Relaxed structures: Si4C

Films of Si4C with (11-20) faces were cut to different thicknesses. Each has the bulk's composition, and bare surfaces. The in-plane lattice was held at the bulk's, and all atoms relaxed.

The (11-20) surface of Si4C (R-3m), 3.5 Å film, relaxed in r2SCAN (VASP):
20
Lattice="14.9527 -0.0486 0 -0.8126 6.0558 0 0 0 14.7391" pbc="T T F"
Si 2.092 0.111 5.901
Si 12.048 5.896 5.901
Si 6.442 2.099 6.957
Si 7.698 3.908 6.957
Si 4.033 0.31 7.092
Si 10.107 5.697 7.092
Si 13.607 1.475 7.342
C 4.701 1.954 7.305
C 9.44 4.053 7.305
Si 0.533 4.533 7.342
C 9.846 1.025 7.434
Si 0.939 1.505 7.398
Si 13.201 4.503 7.398
C 4.294 4.982 7.434
Si 10.513 2.669 7.647
Si 3.627 3.338 7.647
Si 8.105 0.88 7.782
Si 6.036 5.127 7.782
Si 12.455 2.868 8.838
Si 1.685 3.139 8.838

The (11-20) surface of Si4C (R-3m), 3.5 Å film, relaxed in PBEsol (VASP):
20
Lattice="15.0833 -0.0051 0 -0.8023 5.9792 0 0 0 14.7391" pbc="T T F"
Si 2.102 0.094 5.858
Si 12.179 5.88 5.858
Si 6.492 2.081 6.93
Si 7.789 3.893 6.93
Si 4.039 0.31 7.087
Si 10.242 5.665 7.087
Si 13.732 1.532 7.331
C 4.745 1.944 7.283
C 9.536 4.03 7.283
Si 0.549 4.443 7.331
Si 0.95 1.453 7.408
Si 13.331 4.521 7.408
C 9.938 1.04 7.456
C 4.343 4.934 7.456
Si 10.643 2.675 7.652
Si 3.638 3.299 7.652
Si 8.19 0.904 7.809
Si 6.091 5.071 7.809
Si 12.581 2.89 8.881
Si 1.7 3.084 8.881

The (11-20) surface of Si4C (R-3m), 5.2 Å film, relaxed in r2SCAN (VASP):
30
Lattice="14.9527 -0.0486 0 -0.8126 6.0558 0 0 0 16.4781" pbc="T T F"
Si 12.805 0.446 5.954
Si 1.335 5.561 5.954
Si 6.653 1.83 6.347
Si 7.487 4.177 6.347
Si 13.455 2.505 6.841
Si 0.686 3.502 6.841
C 4.978 1.496 6.91
C 9.162 4.511 6.91
Si 10.685 0.195 6.989
Si 3.455 5.812 6.989
Si 13.705 0.086 8.239
Si 7.887 1.101 8.239
C 9.747 1.406 8.239
Si 1.907 2.155 8.239
Si 4.189 2.6 8.239
Si 9.952 3.407 8.239
Si 12.233 3.853 8.239
C 4.393 4.601 8.239
Si 6.253 4.906 8.239
Si 0.435 5.921 8.239
Si 10.685 0.195 9.489
Si 3.455 5.812 9.489
C 4.978 1.496 9.568
Si 13.455 2.505 9.637
Si 0.686 3.502 9.637
C 9.162 4.511 9.568
Si 6.653 1.83 10.131
Si 7.487 4.177 10.131
Si 12.805 0.446 10.524
Si 1.335 5.561 10.524

The (11-20) surface of Si4C (R-3m), 5.2 Å film, relaxed in PBEsol (VASP):
30
Lattice="15.0833 -0.0051 0 -0.8023 5.9792 0 0 0 16.4781" pbc="T T F"
Si 12.924 0.44 5.958
Si 1.357 5.534 5.958
Si 6.73 1.813 6.341
Si 7.551 4.161 6.341
Si 13.577 2.517 6.848
Si 0.704 3.457 6.848
C 5.049 1.488 6.908
C 9.232 4.486 6.908
Si 10.782 0.227 6.989
Si 3.499 5.747 6.989
Si 13.856 0.172 8.239
Si 7.977 1.121 8.239
C 9.844 1.428 8.239
Si 1.953 2.095 8.239
Si 4.249 2.573 8.239
Si 10.032 3.401 8.239
Si 12.328 3.879 8.239
C 4.437 4.547 8.239
Si 6.304 4.853 8.239
Si 0.425 5.803 8.239
Si 10.782 0.227 9.489
Si 3.499 5.747 9.489
C 5.049 1.488 9.57
Si 13.577 2.517 9.63
Si 0.704 3.457 9.63
C 9.232 4.486 9.57
Si 6.73 1.813 10.137
Si 7.551 4.161 10.137
Si 12.924 0.44 10.52
Si 1.357 5.534 10.52

The (11-20) surface of Si4C (R-3m), 7.0 Å film, relaxed in r2SCAN (VASP):
40
Lattice="14.9527 -0.0486 0 -0.8126 6.0558 0 0 0 18.2172" pbc="T T F"
Si 12.663 0.478 5.781
Si 1.478 5.529 5.781
Si 6.616 1.95 6.58
Si 7.524 4.057 6.58
Si 13.482 2.484 6.667
Si 0.658 3.523 6.667
C 4.893 1.548 6.991
C 9.248 4.46 6.991
Si 10.692 0.128 7.052
Si 3.449 5.879 7.052
Si 13.729 -0.027 7.875
Si 0.411 6.034 7.875
Si 7.917 1.038 8.197
Si 6.223 4.969 8.197
C 9.791 1.304 8.264
Si 1.725 2.257 8.288
Si 4.06 2.639 8.263
Si 10.08 3.368 8.263
Si 12.416 3.75 8.288
C 4.349 4.703 8.264
Si 12.822 0.722 9.929
Si 1.318 5.285 9.929
Si 10.486 0.34 9.955
C 4.756 1.675 9.953
Si 6.63 1.941 10.02
Si 7.51 4.066 10.02
C 9.385 4.332 9.953
Si 3.654 5.667 9.955
Si 0.817 3.006 10.343
Si 13.323 3.001 10.343
C 9.654 1.432 11.226
Si 3.855 2.851 11.165
Si 10.285 3.156 11.165
C 4.486 4.576 11.226
Si 1.064 0.495 11.55
Si 7.93 1.029 11.638
Si 6.21 4.978 11.638
Si 13.076 5.512 11.55
Si 1.884 2.501 12.436
Si 12.256 3.506 12.436

The (11-20) surface of Si4C (R-3m), 7.0 Å film, relaxed in PBEsol (VASP):
40
Lattice="15.0833 -0.0051 0 -0.8023 5.9792 0 0 0 18.2172" pbc="T T F"
Si 12.749 0.522 5.742
Si 1.532 5.452 5.742
Si 6.666 1.929 6.554
Si 7.615 4.046 6.554
Si 13.607 2.486 6.709
Si 0.674 3.488 6.709
C 4.948 1.528 6.989
C 9.333 4.446 6.989
Si 10.813 0.179 7.07
Si 3.468 5.795 7.07
Si 13.851 0.058 7.852
Si 0.429 5.916 7.852
Si 8.002 1.067 8.206
Si 6.279 4.907 8.206
C 9.875 1.347 8.274
Si 1.772 2.204 8.313
Si 4.117 2.601 8.28
Si 10.163 3.373 8.28
Si 12.508 3.771 8.313
C 4.406 4.627 8.274
Si 10.565 0.383 9.937
Si 12.91 0.781 9.904
C 4.808 1.637 9.943
C 9.473 4.337 9.943
Si 1.371 5.193 9.904
Si 3.716 5.591 9.937
Si 6.68 1.917 10.011
Si 7.6 4.057 10.011
Si 0.831 2.926 10.365
Si 13.45 3.048 10.365
Si 3.869 2.806 11.147
Si 10.412 3.168 11.147
C 9.734 1.457 11.228
C 4.547 4.517 11.228
Si 1.075 0.498 11.508
Si 13.206 5.476 11.508
Si 8.016 1.056 11.663
Si 6.265 4.918 11.663
Si 1.933 2.462 12.475
Si 12.348 3.512 12.475
